Crystal record: Hf2Ga3Si (Fddd)

This crystal was derived from VSn2 (Fddd) by replacing Sn by Ga, then replacing 25% of the Ga by Si in an ordered pattern, then replacing V by Hf.

r2SCAN: meta-GGA DFT (VASP), gave the structure
PBEsol: plane-wave DFT (GPAW), relaxed for itself
SevenNet-0: machine-learned potential, relaxed for itself
LDA: plane-wave DFT (VASP), at the r2SCAN geometry

Computing times, on virtual CPUs of a shared Intel Xeon server
Method | k-points | One run
r2SCAN (VASP) | 7×7×7 | not given
r2SCAN (GPAW) | 7×7×7 | 10 min on 8 CPUs
PBEsol (GPAW) | 7×7×7 | 2.3 min on 8 CPUs
LDA (VASP) | 7×7×7 | not given
r2SCAN-L (VASP) | 7×7×7 | not given
SevenNet-0 | n/a | under 1 s on 1 CPU
One run is the wall time to compute the 12-atom cell from scratch, at fixed geometry with those k-points, plus any analysis of its bands, orbitals and charges, which differs between methods.

An atom moved by 1.5 Å as the cell relaxed, so its bonds may not be those that it was built with. The density of states is a broadened average over interpolated bands, and can be 20% or more from the value at the Fermi level itself.

The crystal is orthorhombic (Fddd). Its primitive cell in POSCAR format:
Hf2Ga3Si
1.0
2.748 4.4968 0
-2.748 4.4968 0
2.748 0 8.4089
Hf Si Ga
4 2 6
Direct
0.9243 0.5757 0.6513
0.8257 0.1743 0.8487
0.5757 0.9243 0.3487
0.1743 0.8257 0.1513
0 0 0.5
0.75 0.75 0
0.25 0.25 0
0.5 0.5 0.5
0.0926 0.4074 0.3149
0.6574 0.3426 0.1851
0.4074 0.0926 0.6851
0.3426 0.6574 0.8149

Method | Formation energy (eV/atom) | Volume per atom (Å³) | Bulk modulus (GPa) | Density of states within 0.4 eV of E_F (states/eV per atom)
r2SCAN | −0.269 | 17.32 | n/a | 0.59
PBEsol | −0.325 | 17.21 | n/a | 0.66
SevenNet-0 | −0.387 | 17.46 | 107 | n/a
LDA | n/a | n/a | n/a | 0.69

It has no band gap in r2SCAN.

At 0 K, SevenNet-0 finds no imaginary vibration in a supercell of 48 atoms.